Tetragonal In2Ga2PSb3 from first principles

This crystal was derived from In2Ga2AsSb3 (P4mm; itself made from InSb by substitution) by replacing As by P.

Method
The geometry is from PBEsol (VASP, 520 eV cutoff) under symmetry constraints. Values from the machine-learned potential PET-OMAD-S follow a separate relaxation.

Computing times, on virtual CPUs of a shared AMD EPYC server
Method | k-points | One run
PBEsol (VASP) | 10×10×4 | 3.6 min on 2 CPUs
HSE06 (VASP) | 8×8×4 | 42 min on 16 CPUs
PET-OMAD-S | n/a | under 1 s on 1 CPU
One run is the wall time to compute the 8-atom cell from scratch, at fixed geometry with those k-points, plus any analysis of its bands, orbitals and charges, which differs between methods. HSE06 (VASP) takes its exact exchange from every second k-point along each axis.

A machine-learned potential finds that this structure, once disturbed, distorts and gains at least 79 meV per atom. The formation energy's elemental references include orthorhombic P. Optical values are for the mean permittivity over polarisations, from direct transitions, broadened by 0.1 eV or more, and lack excitons, local fields and phonons. They have a k-mesh of their own (18×18×8), which can leave them a few per cent off. Free electrons have Gaussian fillings of 0.2 eV here, and an assumed damping of 0.1 eV. In tests on known metals, the reflectance of orange or red light was typically 5 points off, but up to 30 in coloured ones such as copper and gold. In tests on known crystals, the index and extinction at 193 nm were typically 0.1 off, and at times 0.6.

Structure
The crystal is tetragonal, P4mm (No. 99), with a = 3.886 Å, c = 13.148 Å. Its sites are Ga 1a (0, 0, 0.0507), 1b (1/2, 1/2, 0.2228); P 1a (0, 0, 0.2403); In 1a (0, 0, 0.4349), 1b (1/2, 1/2, 0.7240); Sb 1b (1/2, 1/2, 0.5060), 1a (0, 0, 0.8163), 1b (1/2, 1/2, 0.0050).

Properties
Property | Method and value
Formation energy (eV/atom) | PBEsol gives 0.098, PET-OMAD-S gives 0.079
Volume per atom (Å³) | PBEsol gives 24.82, PET-OMAD-S gives 24.84
Reflectance at 589 nm (%) | PBEsol gives 69.2
Refractive index at 589 nm | PBEsol gives 2.91
Extinction coefficient at 193 nm | PBEsol gives 2.25

It has no band gap in PBEsol. It has none in HSE06 either. r2SCAN in the program VASP has no result, as it relaxes the crystal to another structure. MS-B86bl in the program VASP has no result, as its relaxation didn't settle in 14 steps.

Stability
At 0 K, PET-OMAD-S finds it unstable, with imaginary vibration at the zone centre (down to 62i cm⁻¹). In PBEsol it is unstable against its elements.